Relaxed structures: Ba2CaB2Se4S2

In Ba2CaB2Se4S2, every S atom was replaced by O or Te. Each began in the structure of Ba2CaB2Se4S2, and the atoms and the lattice relaxed within its symmetry.

Ba2CaB2Se4S2 (P-1), relaxed in PBEsol:
{"group": "P-1", "cell": {"a": 6.672, "b": 6.743, "c": 8.035, "alpha": 65.69, "beta": 66.72, "gamma": 60.78}, "sites": [["B", "2i", 0.4448, 0.3339, 0.745], ["Ba", "2i", 0.2193, 0.2901, 0.295], ["Ca", "1a", 0, 0, 0], ["S", "2i", 0.3018, 0.1971, 0.7029], ["Se", "2i", 0.2096, 0.792, 0.3141], ["Se", "2i", 0.2655, 0.6086, 0.8438]]}

Ba2CaB2Se4O2 (P-1), relaxed in r2SCAN:
{"group": "P-1", "cell": {"a": 6.417, "b": 6.475, "c": 6.805, "alpha": 98.2, "beta": 91.38, "gamma": 110.83}, "sites": [["B", "2i", 0.3632, 0.7757, 0.2101], ["Ba", "2i", 0.3782, 0.6783, 0.7319], ["Ca", "1a", 0, 0, 0], ["O", "2i", 0.2909, 0.9096, 0.1241], ["Se", "2i", 0.1709, 0.4635, 0.2463], ["Se", "2i", 0.3156, 0.1419, 0.682]]}

Ba2CaB2Te2Se4 (P-1), unstable to distortion according to a learned potential, relaxed in r2SCAN:
{"group": "P-1", "cell": {"a": 7.065, "b": 7.124, "c": 7.864, "alpha": 83.97, "beta": 75.0, "gamma": 62.65}, "sites": [["B", "2i", 0.3263, 0.347, 0.2276], ["Ba", "2i", 0.3105, 0.3663, 0.7054], ["Ca", "1a", 0, 0, 0], ["Se", "2i", 0.1825, 0.231, 0.1227], ["Se", "2i", 0.3954, 0.8261, 0.706], ["Te", "2i", 0.164, 0.681, 0.3068]]}
